Relaxed structures: BaSr2Mg

In BaSr2Mg, a fraction x of the Mg atoms was replaced by In. Every composition used one cell of 16 atoms with 4 of these sites, and the atoms and the lattice relaxed.

BaSr2Mg (P4mm), relaxed in r2SCAN:
{"group": "P4mm", "cell": {"a": 4.26, "c": 10.863}, "sites": [["Ba", "1a", 0, 0, 0.9802], ["Mg", "1b", 0.5, 0.5, 0.7711], ["Sr", "1a", 0, 0, 0.5859], ["Sr", "1b", 0.5, 0.5, 0.2964]]}

BaSr2Mg (P4mm), relaxed in PBEsol:
{"group": "P4mm", "cell": {"a": 4.165, "c": 10.534}, "sites": [["Ba", "1a", 0, 0, 0.9844], ["Mg", "1b", 0.5, 0.5, 0.7741], ["Sr", "1a", 0, 0, 0.5821], ["Sr", "1b", 0.5, 0.5, 0.2931]]}

Ba4Sr8Mg3In (I4mm), relaxed in PBEsol:
{"group": "I4mm", "cell": {"a": 8.367, "c": 20.674}, "sites": [["Ba", "8c", 0.2441, 0.2441, 0.2603], ["In", "2a", 0, 0, 0.3638], ["Mg", "2a", 0, 0, 0.8641], ["Mg", "4b", 0, 0.5, 0.3635], ["Sr", "2a", 0, 0, 0.099], ["Sr", "2a", 0, 0, 0.6058], ["Sr", "4b", 0, 0.5, 0.1031], ["Sr", "8c", 0.2436, 0.2436, 0.4565]]}

Ba2Sr4MgIn (P4mm), relaxed in r2SCAN:
{"group": "P4mm", "cell": {"a": 5.985, "c": 10.74}, "sites": [["Ba", "2c", 0, 0.5, 0.0273], ["In", "1a", 0, 0, 0.2314], ["Mg", "1b", 0.5, 0.5, 0.229], ["Sr", "1a", 0, 0, 0.7], ["Sr", "1b", 0.5, 0.5, 0.7049], ["Sr", "2c", 0, 0.5, 0.4064]]}

Ba2Sr4MgIn (P4mm), relaxed in PBEsol:
{"group": "P4mm", "cell": {"a": 5.863, "c": 10.386}, "sites": [["Ba", "2c", 0, 0.5, 0.0234], ["In", "1a", 0, 0, 0.2291], ["Mg", "1b", 0.5, 0.5, 0.2268], ["Sr", "1a", 0, 0, 0.7035], ["Sr", "1b", 0.5, 0.5, 0.707], ["Sr", "2c", 0, 0.5, 0.4098]]}

Ba4Sr8MgIn3 (I4mm), relaxed in PBEsol:
{"group": "I4mm", "cell": {"a": 8.297, "c": 20.643}, "sites": [["Ba", "8c", 0.2452, 0.2452, 0.2629], ["In", "2a", 0, 0, 0.3649], ["In", "4b", 0, 0.5, 0.3649], ["Mg", "2a", 0, 0, 0.8638], ["Sr", "2a", 0, 0, 0.1], ["Sr", "2a", 0, 0, 0.6056], ["Sr", "4b", 0, 0.5, 0.1017], ["Sr", "8c", 0.2455, 0.2455, 0.4534]]}

BaSr2In (P4mm), relaxed in r2SCAN:
{"group": "P4mm", "cell": {"a": 4.239, "c": 10.56}, "sites": [["Ba", "1b", 0.5, 0.5, 0.9686], ["In", "1a", 0, 0, 0.7665], ["Sr", "1a", 0, 0, 0.2994], ["Sr", "1b", 0.5, 0.5, 0.5992]]}

BaSr2In (P4mm), relaxed in PBEsol:
{"group": "P4mm", "cell": {"a": 4.139, "c": 10.297}, "sites": [["Ba", "1b", 0.5, 0.5, 0.9728], ["In", "1a", 0, 0, 0.7696], ["Sr", "1a", 0, 0, 0.2959], ["Sr", "1b", 0.5, 0.5, 0.5953]]}
